Relaxed structures: PdNiGe

In PdNiGe, every Pd atom was replaced by Ru, Ir or Pt. Each began in the structure of PdNiGe, and the atoms and the lattice relaxed within its symmetry.

PdNiGe (P4/nmm), relaxed in AM05 (VASP):
{"group": "P4/nmm", "origin": 2, "cell": {"a": 3.578, "c": 6.213}, "sites": [["Ge", "2c", 0.25, 0.25, 0.2462], ["Ni", "2a", 0.25, 0.75, 0], ["Pd", "2c", 0.25, 0.25, 0.6406]]}

RuNiGe (P4/nmm), spin-polarized, unstable to distortion according to a learned potential, relaxed in PBEsol (our DFT code):
{"group": "P4/nmm", "origin": 2, "cell": {"a": 3.549, "c": 6.114}, "sites": [["Ge", "2c", 0.25, 0.25, 0.2608], ["Ni", "2a", 0.25, 0.75, 0], ["Ru", "2c", 0.25, 0.25, 0.6559]]}

RuNiGe (P4/nmm), spin-polarized, unstable to distortion according to a learned potential, relaxed in AM05 (VASP):
{"group": "P4/nmm", "origin": 2, "cell": {"a": 3.544, "c": 6.116}, "sites": [["Ge", "2c", 0.25, 0.25, 0.2617], ["Ni", "2a", 0.25, 0.75, 0], ["Ru", "2c", 0.25, 0.25, 0.6567]]}

RuNiGe (P4/nmm), spin-polarized, unstable to distortion according to a learned potential, relaxed in r2SCAN+rVV10 (our DFT code):
{"group": "P4/nmm", "origin": 2, "cell": {"a": 3.562, "c": 6.15}, "sites": [["Ge", "2c", 0.25, 0.25, 0.2574], ["Ni", "2a", 0.25, 0.75, 0], ["Ru", "2c", 0.25, 0.25, 0.6529]]}

RuNiGe (P4/nmm), spin-polarized, unstable to distortion according to a learned potential, relaxed in HSE06 (our DFT code):
{"group": "P4/nmm", "origin": 2, "cell": {"a": 3.561, "c": 6.194}, "sites": [["Ge", "2c", 0.25, 0.25, 0.2552], ["Ni", "2a", 0.25, 0.75, 0], ["Ru", "2c", 0.25, 0.25, 0.6483]]}

IrNiGe (P4/nmm), relaxed in r2SCAN (our DFT code):
{"group": "P4/nmm", "origin": 2, "cell": {"a": 3.601, "c": 6.086}, "sites": [["Ge", "2c", 0.25, 0.25, 0.2576], ["Ir", "2c", 0.25, 0.25, 0.6533], ["Ni", "2a", 0.25, 0.75, 0]]}

IrNiGe (P4/nmm), relaxed in AM05 (VASP):
{"group": "P4/nmm", "origin": 2, "cell": {"a": 3.58, "c": 6.094}, "sites": [["Ge", "2c", 0.25, 0.25, 0.2572], ["Ir", "2c", 0.25, 0.25, 0.6532], ["Ni", "2a", 0.25, 0.75, 0]]}

IrNiGe (P4/nmm), relaxed in r2SCAN+rVV10 (our DFT code):
{"group": "P4/nmm", "origin": 2, "cell": {"a": 3.587, "c": 6.074}, "sites": [["Ge", "2c", 0.25, 0.25, 0.2574], ["Ir", "2c", 0.25, 0.25, 0.653], ["Ni", "2a", 0.25, 0.75, 0]]}

IrNiGe (P4/nmm), relaxed in HSE06 (our DFT code):
{"group": "P4/nmm", "origin": 2, "cell": {"a": 3.56, "c": 6.156}, "sites": [["Ge", "2c", 0.25, 0.25, 0.255], ["Ir", "2c", 0.25, 0.25, 0.6471], ["Ni", "2a", 0.25, 0.75, 0]]}

PtNiGe (P4/nmm), relaxed in BEEF-vdW (VASP):
{"group": "P4/nmm", "origin": 2, "cell": {"a": 3.684, "c": 6.263}, "sites": [["Ge", "2c", 0.25, 0.25, 0.2471], ["Ni", "2a", 0.25, 0.75, 0], ["Pt", "2c", 0.25, 0.25, 0.6427]]}

PtNiGe (P4/nmm), relaxed in AM05 (VASP):
{"group": "P4/nmm", "origin": 2, "cell": {"a": 3.614, "c": 6.148}, "sites": [["Ge", "2c", 0.25, 0.25, 0.2473], ["Ni", "2a", 0.25, 0.75, 0], ["Pt", "2c", 0.25, 0.25, 0.6434]]}

PtNiGe (P4/nmm), relaxed in r2SCAN+rVV10 (our DFT code):
{"group": "P4/nmm", "origin": 2, "cell": {"a": 3.625, "c": 6.131}, "sites": [["Ge", "2c", 0.25, 0.25, 0.2464], ["Ni", "2a", 0.25, 0.75, 0], ["Pt", "2c", 0.25, 0.25, 0.6428]]}

PtNiGe (P4/nmm), relaxed in HSE06 (our DFT code):
{"group": "P4/nmm", "origin": 2, "cell": {"a": 3.618, "c": 6.158}, "sites": [["Ge", "2c", 0.25, 0.25, 0.2447], ["Ni", "2a", 0.25, 0.75, 0], ["Pt", "2c", 0.25, 0.25, 0.64]]}
